Relaxed structures: Ti2NbPd

Films of Ti2NbPd with (110) faces were cut to different thicknesses. Each has the bulk's composition, and bare surfaces. The in-plane lattice was held at the bulk's, and all atoms relaxed.

Ti2NbPd (P4/mmm), relaxed in PBEsol:
{"group": "P4/mmm", "cell": {"a": 3.168, "c": 6.357}, "sites": [["Nb", "1c", 0.5, 0.5, 0], ["Pd", "1d", 0.5, 0.5, 0.5], ["Ti", "2g", 0, 0, 0.2504]]}

The (110) surface of Ti2NbPd (P4/mmm), 4.5 Å film, relaxed in r2SCAN:
8
Lattice="6.4518 0 0 0 4.5082 0 0 0 15.24" pbc="T T F"
Ti 1.595 2.254 6.498
Ti 4.857 2.254 6.498
Nb 0 0 6.67
Pd 3.226 0 6.71
Pd 3.226 2.254 8.53
Nb 0 2.254 8.57
Ti 1.595 0 8.742
Ti 4.857 0 8.742

The (110) surface of Ti2NbPd (P4/mmm), 4.5 Å film, relaxed in PBEsol:
8
Lattice="6.3567 0 0 0 4.4796 0 0 0 15.24" pbc="T T F"
Ti 1.573 2.24 6.482
Ti 4.784 2.24 6.482
Nb 0 0 6.689
Pd 3.178 0 6.72
Pd 3.178 2.24 8.52
Nb 0 2.24 8.551
Ti 1.573 0 8.757
Ti 4.784 0 8.757

The (110) surface of Ti2NbPd (P4/mmm), 6.7 Å film, relaxed in r2SCAN:
12
Lattice="6.4518 0 0 0 4.5082 0 0 0 17.4799" pbc="T T F"
Nb 0 0 6.451
Pd 3.226 0 6.645
Ti 1.58 2.254 6.584
Ti 4.872 2.254 6.584
Ti 1.584 0 8.74
Ti 4.868 0 8.74
Nb 0 2.254 8.74
Pd 3.226 2.254 8.74
Pd 3.226 0 10.835
Ti 1.58 2.254 10.896
Ti 4.872 2.254 10.896
Nb 0 0 11.029

The (110) surface of Ti2NbPd (P4/mmm), 6.7 Å film, relaxed in PBEsol:
12
Lattice="6.3567 0 0 0 4.4796 0 0 0 17.4799" pbc="T T F"
Nb 0 0 6.49
Ti 1.556 2.24 6.581
Ti 4.8 2.24 6.581
Pd 3.178 0 6.656
Ti 1.561 0 8.74
Ti 4.796 0 8.74
Nb 0 2.24 8.74
Pd 3.178 2.24 8.74
Pd 3.178 0 10.824
Ti 1.556 2.24 10.898
Ti 4.8 2.24 10.898
Nb 0 0 10.99

The (110) surface of Ti2NbPd (P4/mmm), 9.0 Å film, relaxed in r2SCAN:
16
Lattice="6.4518 0 0 0 4.5082 0 0 0 19.7199" pbc="T T F"
Ti 1.599 2.254 6.524
Ti 4.853 2.254 6.524
Nb 0 0 6.554
Pd 3.226 0 6.658
Ti 1.615 0 8.747
Ti 4.836 0 8.747
Nb 0 2.254 8.702
Pd 3.226 2.254 8.713
Nb 0 0 11.018
Pd 3.226 0 11.007
Ti 1.615 2.254 10.973
Ti 4.836 2.254 10.973
Pd 3.226 2.254 13.061
Ti 1.599 0 13.195
Ti 4.853 0 13.195
Nb 0 2.254 13.166

The (110) surface of Ti2NbPd (P4/mmm), 9.0 Å film, relaxed in PBEsol:
16
Lattice="6.3567 0 0 0 4.4796 0 0 0 19.7199" pbc="T T F"
Ti 1.577 2.24 6.542
Ti 4.78 2.24 6.542
Nb 0 0 6.568
Pd 3.178 0 6.671
Nb 0 2.24 8.708
Pd 3.178 2.24 8.725
Ti 1.583 0 8.753
Ti 4.774 0 8.753
Nb 0 0 11.012
Pd 3.178 0 10.995
Ti 1.583 2.24 10.966
Ti 4.774 2.24 10.966
Pd 3.178 2.24 13.049
Ti 1.577 0 13.178
Ti 4.78 0 13.178
Nb 0 2.24 13.151

The (110) surface of Ti2NbPd (P4/mmm), 11.2 Å film, relaxed in r2SCAN:
20
Lattice="6.4518 0 0 0 4.5082 0 0 0 21.9598" pbc="T T F"
Ti 1.608 2.254 6.505
Ti 4.844 2.254 6.505
Nb 0 0 6.567
Pd 3.226 0 6.646
Ti 1.617 0 8.74
Ti 4.835 0 8.74
Nb 0 2.254 8.694
Pd 3.226 2.254 8.697
Nb 0 0 10.98
Pd 3.226 0 10.98
Ti 1.624 2.254 10.98
Ti 4.828 2.254 10.98
Ti 1.617 0 13.22
Ti 4.835 0 13.22
Nb 0 2.254 13.266
Pd 3.226 2.254 13.263
Pd 3.226 0 15.313
Nb 0 0 15.393
Ti 1.608 2.254 15.455
Ti 4.844 2.254 15.455

The (110) surface of Ti2NbPd (P4/mmm), 11.2 Å film, relaxed in PBEsol:
20
Lattice="6.3567 0 0 0 4.4796 0 0 0 21.9598" pbc="T T F"
Ti 1.584 2.24 6.528
Ti 4.773 2.24 6.528
Nb 0 0 6.593
Pd 3.178 0 6.669
Nb 0 2.24 8.7
Pd 3.178 2.24 8.713
Ti 1.586 0 8.756
Ti 4.771 0 8.756
Nb 0 0 10.98
Pd 3.178 0 10.98
Ti 1.593 2.24 10.98
Ti 4.764 2.24 10.98
Ti 1.586 0 13.204
Ti 4.771 0 13.204
Pd 3.178 2.24 13.247
Nb 0 2.24 13.26
Pd 3.178 0 15.29
Nb 0 0 15.367
Ti 1.584 2.24 15.432
Ti 4.773 2.24 15.432
